Relaxed structures: Ag2SnSiTe4

In Ag2SnSiTe4, one Sn atom in 4 was replaced by Al, Cu or Au. All runs used one cell of 32 atoms, in which the atoms and the lattice relaxed.

Al substituting for Sn in Ag2SnSiTe4 (Fmm2), 1 in 4, relaxed in r2SCAN:
{"group": "Imm2", "cell": {"a": 9.954, "b": 16.985, "c": 11.965}, "sites": [["Ag", "8e", 0.2404, 0.1238, 0.5034], ["Ag", "8e", 0.2422, 0.3768, 0.4931], ["Al", "2a", 0, 0, 0.7564], ["Si", "2a", 0, 0, 0.2554], ["Si", "2b", 0, 0.5, 0.2353], ["Si", "4d", 0, 0.2511, 0.7669], ["Sn", "2b", 0, 0.5, 0.7388], ["Sn", "4d", 0, 0.2508, 0.2126], ["Te", "4c", 0.214, 0, 0.1464], ["Te", "4c", 0.2393, 0, 0.6556], ["Te", "4d", 0, 0.1218, 0.3822], ["Te", "4d", 0, 0.1294, 0.8954], ["Te", "4d", 0, 0.3678, 0.9064], ["Te", "4d", 0, 0.3823, 0.3771], ["Te", "8e", 0.2055, 0.2535, 0.6491]]}

Al substituting for Sn in Ag2SnSiTe4 (Fmm2), 1 in 4, relaxed in PBEsol:
{"group": "Imm2", "cell": {"a": 9.857, "b": 17.065, "c": 11.514}, "sites": [["Ag", "8e", 0.2337, 0.3754, 0.4952], ["Ag", "8e", 0.2367, 0.1232, 0.5072], ["Al", "2b", 0, 0.5, 0.2376], ["Si", "2a", 0, 0, 0.7758], ["Si", "2b", 0, 0.5, 0.7505], ["Si", "4d", 0, 0.2487, 0.2261], ["Sn", "2a", 0, 0, 0.2474], ["Sn", "4d", 0, 0.2478, 0.8009], ["Te", "4c", 0.2228, 0.5, 0.8568], ["Te", "4c", 0.2368, 0.5, 0.347], ["Te", "4d", 0, 0.1176, 0.6298], ["Te", "4d", 0, 0.1342, 0.0784], ["Te", "4d", 0, 0.3704, 0.0949], ["Te", "4d", 0, 0.3769, 0.6236], ["Te", "8e", 0.2041, 0.246, 0.3526]]}

Cu substituting for Sn in Ag2SnSiTe4 (Fmm2), 1 in 4, relaxed in r2SCAN:
32
Lattice="0 9.868 -0.0287 8.5065 4.9165 6.0203 8.5065 4.9514 -6.049" pbc="T T T"
Si 8.452 4.968 -3.143
Si 4.24 9.843 -3.03
Sn 8.496 9.886 -2.75
Sn 12.747 14.814 -2.755
Te 4.24 12.083 -1.983
Te 4.24 7.636 -1.795
Te 12.747 11.937 -1.806
Te 8.516 12.769 -1.754
Te 8.533 7.023 -1.718
Te 12.747 7.806 -1.737
Ag 2.218 2.385 -0.082
Ag 6.262 12.253 -0.11
Ag 2.125 7.372 0.024
Ag 6.356 7.372 0.024
Ag 10.631 12.243 0.036
Ag 14.863 12.243 0.036
Ag 10.643 7.365 0.118
Ag 14.85 17.233 0.089
Te 2.224 4.87 1.3
Te 6.256 4.87 1.3
Te 2.004 9.857 1.317
Te 6.476 9.857 1.317
Te 10.76 14.729 1.332
Te 14.733 14.729 1.332
Te 10.593 9.841 1.397
Te 14.9 9.841 1.397
Cu 12.747 10.743 2.453
Si 4.24 4.899 2.88
Si 8.535 9.884 2.878
Sn 8.491 4.934 3.299
Te 8.47 7.817 4.295
Te 8.454 11.939 4.303

Cu substituting for Sn in Ag2SnSiTe4 (Fmm2), 1 in 4, relaxed in PBEsol:
32
Lattice="0 9.7685 -0.0204 8.4858 4.8716 5.8667 8.4858 4.8969 -5.8871" pbc="T T T"
Si 8.439 4.921 -3.049
Si 4.23 9.759 -2.929
Sn 8.467 9.802 -2.66
Sn 12.716 14.678 -2.653
Te 4.23 12.041 -1.962
Te 4.23 7.539 -1.712
Te 12.716 11.845 -1.736
Te 8.492 6.988 -1.641
Te 12.716 7.712 -1.637
Te 8.516 12.631 -1.641
Ag 2.221 2.362 -0.113
Ag 6.239 12.131 -0.133
Ag 2.128 7.295 0.044
Ag 6.332 7.295 0.044
Ag 10.601 7.264 0.096
Ag 10.636 12.09 0.061
Ag 14.795 12.09 0.061
Ag 14.83 17.032 0.075
Te 2.214 4.811 1.239
Te 6.246 4.811 1.239
Te 2.004 9.766 1.255
Te 6.456 9.766 1.255
Te 10.742 14.568 1.277
Te 14.689 14.568 1.277
Te 10.584 9.703 1.365
Te 14.847 9.703 1.365
Cu 12.716 10.649 2.369
Si 4.23 4.851 2.807
Si 8.507 9.793 2.817
Sn 8.479 4.905 3.228
Te 8.429 7.734 4.246
Te 8.453 11.86 4.226

Au substituting for Sn in Ag2SnSiTe4 (Fmm2), 1 in 4, relaxed in r2SCAN:
32
Lattice="0 9.8968 -0.0095 8.5605 4.9427 6.0085 8.5605 4.9541 -6.018" pbc="T T T"
Si 8.532 4.961 -3.15
Si 4.274 9.904 -2.999
Sn 8.56 9.904 -2.713
Sn 12.835 14.849 -2.698
Te 4.274 12.165 -1.998
Te 12.835 11.958 -1.788
Te 8.544 7.025 -1.732
Te 4.274 7.741 -1.688
Te 12.835 7.812 -1.697
Te 8.585 12.805 -1.723
Ag 2.251 2.388 -0.117
Ag 6.298 12.284 -0.126
Ag 10.723 12.289 0.048
Ag 14.947 12.289 0.048
Ag 10.672 7.314 0.063
Ag 2.126 7.383 0.086
Ag 6.423 7.383 0.086
Ag 14.998 17.211 0.054
Te 2.25 4.865 1.31
Te 6.299 4.865 1.31
Te 10.565 9.823 1.295
Te 15.105 9.823 1.295
Te 2.054 9.896 1.334
Te 6.495 9.896 1.334
Te 10.836 14.759 1.363
Te 14.834 14.759 1.363
Au 12.835 10.805 2.426
Si 4.275 4.904 2.883
Si 8.577 9.903 2.858
Sn 8.549 4.949 3.305
Te 8.524 7.851 4.295
Te 8.565 11.967 4.277

Au substituting for Sn in Ag2SnSiTe4 (Fmm2), 1 in 4, relaxed in PBEsol:
32
Lattice="0 9.8427 -0.0073 8.5287 4.9169 5.812 8.5287 4.9258 -5.8193" pbc="T T T"
Si 8.505 4.929 -3.044
Si 4.259 9.881 -2.87
Sn 8.538 9.883 -2.561
Sn 12.787 14.803 -2.58
Te 4.259 12.181 -1.949
Te 8.474 7.023 -1.675
Te 12.787 11.944 -1.74
Te 4.259 7.674 -1.624
Te 12.787 7.766 -1.592
Te 8.618 12.742 -1.582
Ag 6.301 12.225 -0.157
Ag 2.216 2.382 -0.15
Ag 10.609 7.203 0.008
Ag 14.965 17.046 0
Ag 2.135 7.336 0.102
Ag 6.382 7.336 0.102
Ag 10.772 12.18 0.123
Ag 14.802 12.18 0.123
Te 2.228 4.831 1.24
Te 6.29 4.831 1.24
Te 10.536 9.691 1.221
Te 15.038 9.691 1.221
Te 2.051 9.849 1.244
Te 6.466 9.849 1.244
Te 10.787 14.665 1.316
Te 14.787 14.665 1.316
Au 12.787 10.82 2.213
Si 4.259 4.885 2.788
Si 8.541 9.845 2.768
Sn 8.508 4.957 3.258
Te 8.572 11.94 4.137
Te 8.427 7.816 4.238
